Crystal record: Ag2InGa (P4/mmm)

This crystal was built from Ag2InSn (P4/mmm; itself made from Ag3In by substitution) by replacing Sn by Ga.

Method
The DFT code relaxed the cell in r2SCAN, with the DFT code's soft PAW datasets, plane waves to 500 eV, Gaussian smearing of 0.1 eV. A copy was also relaxed with PBEsol.

Computing times, on virtual CPUs of a shared Intel Xeon (Granite Rapids) server
Method | k-points | One run
r2SCAN | 9×9×9 | 84 s on 1 CPU
PBEsol | 9×9×9 | 37 s on 1 CPU
r2SCAN+rVV10+SOC | 9×9×9 | 1.8 min on 2 CPUs
One run is the wall time to compute the 4-atom cell from scratch, at fixed geometry with those k-points, plus any analysis of its bands, orbitals and charges, which differs between methods.

The plasma energy is the unscreened one, from the bands' slopes on the Fermi surface, which was sampled on a fine grid of its own, and not on the k-mesh. It is not the plasmon's energy, which is shifted by transitions between bands. Among metals that have been measured, Drude fits to optical data mostly come within 10% of such values for simple and noble metals. They are up to about 40% lower for transition metals and their compounds, and lower still for strongly correlated ones. The mean over directions is a root mean square. The product ρλ of resistivity and mean free path follows from the Fermi surface alone, which was sampled on a fine grid of its own, and not on the k-mesh. It assumes one mean free path λ for all electrons, and gives neither ρ nor λ by itself. The smaller it is, the less resistivity a thin film's or wire's surfaces add. As a guide to real films it is rough: among metals that have been measured, fits to resistivity against thickness match it for some, and are larger for most, at times tenfold. The mean over directions is a harmonic one.

Properties
Property | r2SCAN | PBEsol
Formation energy (eV/atom) | 0.053 | 0.015
Volume per atom (Å³) | 18.79 | 18.25
Drude plasma energy (mean over directions), in eV | 9.18 | 9.00
Resistivity times mean free path, ρλ (mean over directions), in 10⁻¹⁶ Ω m² | 8.26 | 8.09

It has no band gap in r2SCAN.

Stability
At 0 K, PBEsol finds almost no stiffness against one strain. In r2SCAN it is unstable against its elements.

Structure
The crystal is tetragonal (P4/mmm). Its primitive cell in JSON:
{"lattice_angstrom": [[4.1828, 0.0, 0.0], [0.0, 4.1828, 0.0], [0.0, 0.0, 4.2969]], "species": ["Ag", "Ag", "In", "Ga"], "fractional": [[0.5, 0.0, 0.5], [0.0, 0.5, 0.5], [0.0, 0.0, 0.0], [0.5, 0.5, 0.0]]}